Relaxed structures: HfTiNbN3

In HfTiNbN3, one N atom in 15 (site 2 of 3) was replaced by P or As. All runs used one cell of 30 atoms, in which the atoms and the lattice relaxed.

HfTiNbN3 (C2), relaxed in PBEsol:
{"group": "C2", "cell": {"a": 5.341, "b": 9.332, "c": 3.086, "beta": 125.23}, "sites": [["Hf", "2a", 0, 0.0019, 0], ["N", "2b", 0, 0.1706, 0.5], ["N", "2b", 0, 0.4926, 0.5], ["N", "2b", 0, 0.8376, 0.5], ["Nb", "2a", 0, 0.6714, 0], ["Ti", "2a", 0, 0.3259, 0]]}

P substituting for N (site 2 of 3) in HfTiNbN3 (C2), 1 in 15, relaxed in PBEsol:
30
Lattice="4.7052 -2.2104 4.6916 -4.7052 2.2104 4.6916 -6.2742 -4.4221 0" pbc="T T T"
N -3.137 -2.211 0.012
N -4.72 -4.44 1.533
Ti -4.983 -2.238 1.525
Ti -1.291 -2.184 1.525
N -1.555 0.018 1.533
P -3.137 -2.211 2.923
Nb -3.143 -4.58 3.146
N -6.313 -2.213 3.133
N 0.039 -2.209 3.133
Nb 0 0 3.073
Nb -3.131 0.158 3.146
N -1.619 -4.43 4.703
Hf -7.852 -2.18 4.709
Hf 1.578 -2.243 4.709
N -4.656 0.008 4.703
N -4.734 -4.444 4.783
Hf -4.753 -2.245 4.756
Hf -1.521 -2.177 4.756
N -1.54 0.022 4.783
N -3.137 -2.211 6.236
Ti -3.142 -4.432 6.326
N -6.304 -2.223 6.255
N 0.03 -2.199 6.255
Ti -3.132 0.01 6.326
Ti 0 0 6.31
N -4.706 -4.331 7.785
Nb -4.694 -2.206 7.758
Nb -1.581 -2.216 7.758
N -1.568 -0.091 7.785
Hf 0 0 9.369

As substituting for N (site 2 of 3) in HfTiNbN3 (C2), 1 in 15, relaxed in PBEsol:
30
Lattice="4.7255 -2.217 4.6989 -4.7255 2.217 4.6989 -6.3058 -4.4449 0" pbc="T T T"
N -4.742 -4.459 1.542
Ti -5.073 -2.275 1.511
Ti -1.233 -2.17 1.511
N -1.564 0.014 1.542
As -3.153 -2.222 2.894
N -6.349 -2.219 3.145
N 0.043 -2.225 3.145
Nb 0 0 3.083
Nb -3.163 -4.664 3.157
Nb -3.143 0.219 3.157
N -1.647 -4.45 4.687
Hf 1.584 -2.262 4.72
Hf -7.89 -2.183 4.72
N -4.658 0.006 4.687
N -4.76 -4.466 4.791
Hf -4.794 -2.265 4.795
Hf -1.512 -2.179 4.795
N -1.546 0.021 4.791
N -3.153 -2.222 6.245
Ti -3.168 -4.46 6.325
N -6.35 -2.235 6.282
N 0.044 -2.21 6.282
Ti -3.138 0.015 6.325
Ti 0 0 6.321
N -4.731 -4.325 7.8
Nb -4.707 -2.227 7.765
Nb -1.599 -2.218 7.765
N -1.575 -0.12 7.8
N -3.153 -2.222 9.396
Hf 0 0 9.39
